Relaxed structures from a DFT study of a vacancy on N's site in BN (F-43m)

They can include metastable forms, forms that only their symmetry keeps from distorting, and reference structures, such as a clean host or a free molecule. Many lattices were held, and may come from another functional.

A supercell with the defect (32 B and 31 N atoms, charge +1), relaxed in r2SCAN:
63
Lattice="0 7.2267 0 -7.2267 0 0 0 0 7.2267" pbc="T T T"
B -3.614 0.003 0.003
B -1.808 1.802 0.003
B -7.224 3.613 0.003
B -5.425 5.419 0.003
N -2.711 0.903 0.903
N -4.53 2.697 0.903
N -0.892 2.697 0.902
N -6.324 4.516 0.903
N -2.711 4.516 0.903
N -4.53 6.335 0.902
N -0.892 6.335 0.903
B -1.808 0.003 1.802
B -3.614 1.802 1.802
B -5.425 3.613 1.802
B -1.812 3.617 1.813
B -7.224 5.419 1.802
B -3.61 5.415 1.813
B -0.054 1.859 1.859
B -5.368 7.173 1.859
N -4.53 0.903 2.697
N -0.892 0.902 2.697
N -6.324 2.697 2.697
N -2.713 2.708 2.708
N -4.519 4.514 2.708
N -0.903 4.518 2.708
N -6.325 6.335 2.697
N -2.709 6.324 2.708
B -7.224 0.003 3.613
B -5.425 1.802 3.613
B -1.812 1.813 3.617
B -3.614 3.613 3.613
B -0.008 3.617 3.617
B -5.414 5.415 3.617
B -1.808 5.419 3.613
B -3.61 7.219 3.617
N -6.324 0.903 4.516
N -2.711 0.903 4.516
N -4.519 2.708 4.514
N -0.903 2.708 4.518
N -6.324 4.516 4.516
N -2.711 4.516 4.516
N -4.519 6.324 4.518
N -0.903 6.324 4.514
B -5.425 0.003 5.419
B -7.224 1.802 5.419
B -3.61 1.813 5.415
B -5.414 3.617 5.415
B -1.808 3.613 5.419
B -3.614 5.419 5.419
B -0.008 5.415 5.415
B -1.812 7.219 5.415
N -4.53 0.902 6.335
N -0.892 0.903 6.335
N -6.325 2.697 6.335
N -2.709 2.708 6.324
N -4.519 4.518 6.324
N -0.903 4.514 6.324
N -6.324 6.335 6.335
N -2.713 6.324 6.324
B -5.368 1.859 7.173
B -3.61 3.617 7.219
B -1.812 5.415 7.219
B -0.054 7.173 7.173

A supercell with the defect (108 B and 107 N atoms, charge +1), relaxed in r2SCAN:
215
Lattice="0 10.84 0 -10.84 0 0 0 0 10.84" pbc="T T T"
B -7.224 0.004 0.003
B -3.616 0 0
B -5.417 1.807 0
B -1.809 1.803 0.003
B -10.836 3.616 0.003
B -3.613 3.612 0
B -9.033 5.423 0
B -1.806 5.42 0
B -7.228 7.227 0
B 0 7.224 0
B -9.037 9.031 0.003
B -5.42 9.034 0
N -6.325 0.903 0.903
N -2.709 0.903 0.903
N -8.144 2.696 0.903
N -4.517 2.709 0.903
N -0.89 2.696 0.904
N -9.937 4.515 0.903
N -6.326 4.514 0.903
N -2.708 4.514 0.904
N -8.131 6.323 0.903
N -4.517 6.323 0.903
N -0.903 6.323 0.903
N -9.937 8.131 0.903
N -6.326 8.132 0.904
N -2.708 8.132 0.903
N -4.517 9.937 0.903
N -8.144 9.95 0.904
N -0.89 9.95 0.903
B -5.417 0 1.807
B -1.809 0.004 1.803
B -7.224 1.803 1.803
B -3.616 1.807 1.807
B -9.037 3.616 1.803
B -5.42 3.613 1.806
B -1.814 3.621 1.815
B -7.227 5.42 1.806
B -3.614 5.421 1.808
B 0 5.423 1.807
B -9.033 7.224 1.807
B -5.419 7.226 1.808
B -1.806 7.227 1.806
B -10.836 9.031 1.803
B -7.219 9.026 1.815
B -3.613 9.034 1.806
B -0.054 1.861 1.861
B -8.979 10.786 1.861
N -8.144 0.903 2.697
N -4.517 0.903 2.709
N -0.89 0.904 2.697
N -9.937 2.696 2.697
N -6.328 2.707 2.707
N -2.709 2.71 2.71
N -8.133 4.512 2.707
N -4.518 4.516 2.709
N -0.904 4.516 2.71
N -9.937 6.323 2.709
N -6.324 6.322 2.709
N -2.709 6.324 2.709
N -8.13 8.131 2.71
N -4.516 8.131 2.709
N -0.9 8.135 2.707
N -6.324 9.936 2.71
N -2.705 9.94 2.707
N -9.936 9.95 2.697
B -10.836 0.004 3.616
B -3.613 0.001 3.612
B -9.037 1.803 3.616
B -5.42 1.806 3.612
B -1.814 1.815 3.621
B -7.228 3.612 3.612
B -3.617 3.616 3.616
B -0.009 3.621 3.621
B -9.034 5.42 3.612
B -5.42 5.42 3.614
B -1.809 5.423 3.616
B -7.224 7.224 3.616
B -3.613 7.227 3.614
B 0.001 7.227 3.612
B -9.025 9.026 3.621
B -5.417 9.031 3.616
B -1.805 9.035 3.612
B -7.219 10.831 3.621
N -9.937 0.903 4.515
N -6.326 0.903 4.514
N -2.708 0.904 4.514
N -8.133 2.707 4.512
N -4.518 2.709 4.516
N -0.904 2.71 4.516
N -9.937 4.514 4.514
N -6.325 4.515 4.515
N -2.71 4.517 4.517
N -8.131 6.322 4.516
N -4.517 6.323 4.516
N -0.903 6.324 4.516
N -9.936 8.132 4.514
N -6.323 8.13 4.517
N -2.708 8.132 4.515
N -8.13 9.936 4.516
N -4.516 9.937 4.516
N -0.9 9.94 4.512
B -9.033 0 5.422
B -1.806 0.001 5.419
B -7.228 1.806 5.419
B -3.614 1.808 5.421
B 0 1.807 5.422
B -9.034 3.612 5.419
B -5.42 3.614 5.42
B -1.809 3.616 5.423
B -7.226 5.42 5.42
B -3.614 5.421 5.421
B -0.001 5.421 5.421
B -9.032 7.226 5.421
B -5.419 7.226 5.421
B -1.807 7.227 5.42
B -7.224 9.031 5.423
B -3.613 9.033 5.42
B 0.001 9.034 5.419
B -5.419 10.839 5.421
N -8.131 0.903 6.323
N -4.517 0.904 6.323
N -0.903 0.903 6.323
N -9.937 2.709 6.323
N -6.324 2.709 6.322
N -2.709 2.709 6.325
N -8.131 4.516 6.322
N -4.517 4.516 6.323
N -0.903 4.516 6.325
N -9.937 6.323 6.323
N -6.324 6.323 6.323
N -2.71 6.323 6.323
N -8.131 8.131 6.325
N -4.517 8.13 6.323
N -0.903 8.131 6.322
N -9.937 9.937 6.323
N -6.324 9.937 6.325
N -2.709 9.937 6.322
B -7.227 0.001 7.227
B 0 0 7.224
B -9.033 1.807 7.224
B -5.419 1.808 7.226
B -1.806 1.806 7.227
B -7.224 3.616 7.223
B -3.613 3.614 7.227
B 0.001 3.613 7.227
B -9.032 5.421 7.226
B -5.419 5.421 7.226
B -1.807 5.42 7.227
B -7.226 7.227 7.227
B -3.614 7.226 7.226
B -0.001 7.226 7.226
B -9.034 9.034 7.227
B -5.42 9.033 7.227
B -1.809 9.031 7.223
B -3.614 10.839 7.226
N -9.937 0.903 8.131
N -6.326 0.904 8.133
N -2.708 0.903 8.133
N -8.13 2.71 8.131
N -4.516 2.709 8.131
N -0.9 2.707 8.135
N -9.936 4.514 8.133
N -6.323 4.517 8.13
N -2.708 4.515 8.132
N -8.131 6.324 8.131
N -4.517 6.323 8.131
N -0.903 6.322 8.131
N -9.937 8.132 8.133
N -6.325 8.132 8.132
N -2.71 8.13 8.13
N -8.133 9.94 8.135
N -4.518 9.937 8.131
N -0.904 9.936 8.131
B -9.037 0.004 9.031
B -5.42 0.001 9.034
B -10.836 1.803 9.031
B -7.219 1.815 9.026
B -3.613 1.806 9.034
B -9.025 3.621 9.026
B -5.417 3.616 9.031
B -1.805 3.612 9.035
B -7.224 5.423 9.031
B -3.613 5.42 9.033
B 0.001 5.42 9.034
B -9.034 7.227 9.034
B -5.42 7.227 9.033
B -1.809 7.224 9.031
B -7.228 9.035 9.035
B -3.617 9.031 9.031
B -0.009 9.026 9.026
B -1.814 10.832 9.026
N -4.517 0.903 9.938
N -6.324 2.71 9.937
N -2.705 2.707 9.94
N -8.13 4.516 9.937
N -4.516 4.516 9.937
N -0.9 4.512 9.94
N -9.937 6.323 9.938
N -6.324 6.324 9.937
N -2.709 6.322 9.937
N -8.133 8.135 9.94
N -4.518 8.131 9.937
N -0.904 8.131 9.937
N -6.328 9.94 9.94
N -2.709 9.936 9.937
N -8.144 0.904 9.95
N -0.89 0.903 9.95
N -9.936 2.696 9.95
N -9.937 9.95 9.95
B -8.979 1.861 10.786
B -7.219 3.621 10.832
B -5.419 5.421 10.839
B -3.614 7.226 10.839
B -1.814 9.026 10.832
B -0.054 10.786 10.786

A supercell with the defect (32 B and 31 N atoms, charge +1), relaxed in HSE06 with r2SCAN's correction to the forces for the k-mesh:
63
Lattice="0 7.1949 0 -7.1949 0 0 0 0 7.1949" pbc="T T T"
B -3.596 0.004 0.002
B -1.798 1.796 0.002
B -7.191 3.599 0.002
B -5.398 5.396 0.002
N -2.699 0.898 0.9
N -4.51 2.685 0.901
N -0.888 2.684 0.899
N -6.296 4.496 0.9
N -2.699 4.496 0.9
N -4.51 6.307 0.899
N -0.888 6.307 0.901
B -1.799 0.004 1.795
B -3.596 1.796 1.794
B -0.05 1.85 1.848
B -5.398 3.599 1.794
B -1.802 3.602 1.804
B -7.191 5.396 1.795
B -3.593 5.393 1.804
B -5.345 7.145 1.848
N -4.51 0.899 2.686
N -0.888 0.897 2.687
N -6.295 2.684 2.686
N -2.701 2.695 2.697
N -4.5 4.494 2.697
N -0.899 4.498 2.697
N -6.297 6.307 2.687
N -2.697 6.296 2.697
B -7.191 0.004 3.597
B -5.398 1.796 3.597
B -1.802 1.806 3.6
B -3.596 3.599 3.597
B -0.005 3.602 3.6
B -5.389 5.393 3.6
B -1.798 5.397 3.597
B -3.593 7.189 3.6
N -6.296 0.898 4.498
N -2.699 0.898 4.498
N -4.499 2.695 4.496
N -0.899 2.695 4.499
N -6.296 4.496 4.498
N -2.699 4.496 4.498
N -4.5 6.296 4.499
N -0.899 6.296 4.496
B -5.398 0.004 5.394
B -7.191 1.796 5.394
B -3.592 1.806 5.391
B -5.389 3.602 5.391
B -1.798 3.599 5.395
B -3.596 5.397 5.395
B -0.005 5.393 5.391
B -1.802 7.189 5.391
N -4.51 0.898 6.309
N -0.888 0.899 6.309
N -6.297 2.685 6.309
N -2.697 2.695 6.298
N -4.499 4.498 6.298
N -0.899 4.494 6.298
N -6.296 6.307 6.309
N -2.701 6.296 6.298
B -5.345 1.85 7.144
B -0.05 7.145 7.143
B -3.592 3.602 7.188
B -1.802 5.393 7.188

A supercell with the defect (32 B and 31 N atoms, charge +1), relaxed in PBEsol with r2SCAN's correction to the forces for the k-mesh:
63
Lattice="0 7.2134 0 -7.2134 0 0 0 0 7.2134" pbc="T T T"
B -3.605 0.004 0.002
B -1.803 1.801 0.002
B -7.209 3.609 0.002
B -5.412 5.41 0.002
N -2.706 0.901 0.903
N -4.523 2.691 0.904
N -0.89 2.691 0.901
N -6.313 4.507 0.903
N -2.706 4.507 0.903
N -4.522 6.324 0.901
N -0.89 6.324 0.904
B -1.803 0.004 1.799
B -3.605 1.801 1.799
B -5.412 3.609 1.799
B -1.806 3.612 1.809
B -7.209 5.41 1.799
B -3.602 5.407 1.809
B -0.048 1.854 1.852
B -5.359 7.165 1.852
N -4.522 0.902 2.693
N -0.89 0.899 2.693
N -6.311 2.691 2.693
N -2.707 2.702 2.704
N -4.511 4.506 2.704
N -0.901 4.509 2.704
N -6.314 6.324 2.693
N -2.704 6.313 2.704
B -7.209 0.004 3.607
B -5.412 1.801 3.607
B -1.806 1.811 3.609
B -3.605 3.608 3.606
B -0.006 3.612 3.609
B -5.403 5.407 3.609
B -1.803 5.411 3.606
B -3.602 7.208 3.609
N -6.313 0.901 4.509
N -2.706 0.901 4.509
N -4.511 2.702 4.508
N -0.901 2.702 4.511
N -6.313 4.507 4.509
N -2.706 4.507 4.509
N -4.511 6.313 4.511
N -0.901 6.313 4.508
B -5.412 0.004 5.408
B -7.209 1.801 5.408
B -3.602 1.811 5.406
B -5.403 3.611 5.406
B -1.803 3.608 5.409
B -3.605 5.411 5.409
B -0.006 5.407 5.405
B -1.806 7.208 5.405
N -4.523 0.899 6.326
N -0.89 0.902 6.325
N -6.314 2.691 6.326
N -2.705 2.702 6.315
N -4.511 4.509 6.315
N -0.901 4.506 6.315
N -6.311 6.324 6.325
N -2.707 6.313 6.314
B -5.362 1.852 7.165
B -3.602 3.611 7.206
B -1.806 5.407 7.206
B -0.048 7.165 7.162
